TaV3O10 (P-4m2)

The starting structure is that of NbV3O10 (P-4m2), with Nb replaced by Ta.

Structure relaxed by r2SCAN+D3(BJ) in our DFT code. Relaxed separately: the machine-learned potential PET-OMat-S+D3(BJ) and the hybrid HSE06+D3(BJ) (our DFT code).

Computing times, on virtual CPUs of a shared AMD EPYC server
Method | k-points | One run
r2SCAN+D3(BJ) (our DFT code) | 4×4×6 | 50 s on 1 CPU
r2SCAN+D3(BJ) (VASP) | 4×4×6 | not given
TASK (VASP) | 4×4×6 | not given
r2SCAN+rVV10 (our DFT code) | 4×4×6 | 35 s on 1 CPU
CAM-B3LYP (our DFT code) | 2×2×3 | 57 s on 1 CPU
HSE06+D3(BJ) (our DFT code) | 2×2×3 | 37 s on 1 CPU
G0W0@HSE06 (VASP) | 2×2×3 | not given
PET-OMat-S+D3(BJ) | n/a | under 1 s on 1 CPU
One run is the wall time to compute the 14-atom cell from scratch, at fixed geometry with those k-points, plus any analysis of its bands, orbitals and charges, which differs between methods. Semilocal runs correct the energies, forces and stresses of HSE06+D3(BJ) (our DFT code) for a coarse k-mesh, and a single run's time leaves them out.

HSE06+D3(BJ) (our DFT code): In tests on layered crystals, this functional made a layer's own lattice about 1% too small, and put the layers about 3% too close.

The crystal is tetragonal (P-4m2). Its primitive cell in fractional coordinates:
a, b, c = 6.6, 6.6, 4.172 Å; α, β, γ = 90°, 90°, 90°
O 0 0.7837 0.273
O 0.5 0 0.2698
O 0.7837 0 0.727
O 0.2163 0 0.727
O 0 0.2163 0.273
O 0.5 0.2722 0.7558
O 0.2722 0.5 0.2442
O 0.7278 0.5 0.2442
O 0 0.5 0.7302
O 0.5 0.7278 0.7558
V 0.5 0 0.6498
V 0 0.5 0.3502
V 0 0 0.5
Ta 0.5 0.5 0.5

Ta has 4 O at 1.84 Å.

Property | Method and value
Formation energy (eV/atom) | r2SCAN+D3(BJ) gives −2.519, HSE06+D3(BJ) gives −2.317
Bulk modulus (GPa) | PET-OMat-S+D3(BJ) gives 58

At 0 K, rVV10 in our DFT code finds it unstable, with imaginary vibration at the zone centre (down to 80i cm⁻¹).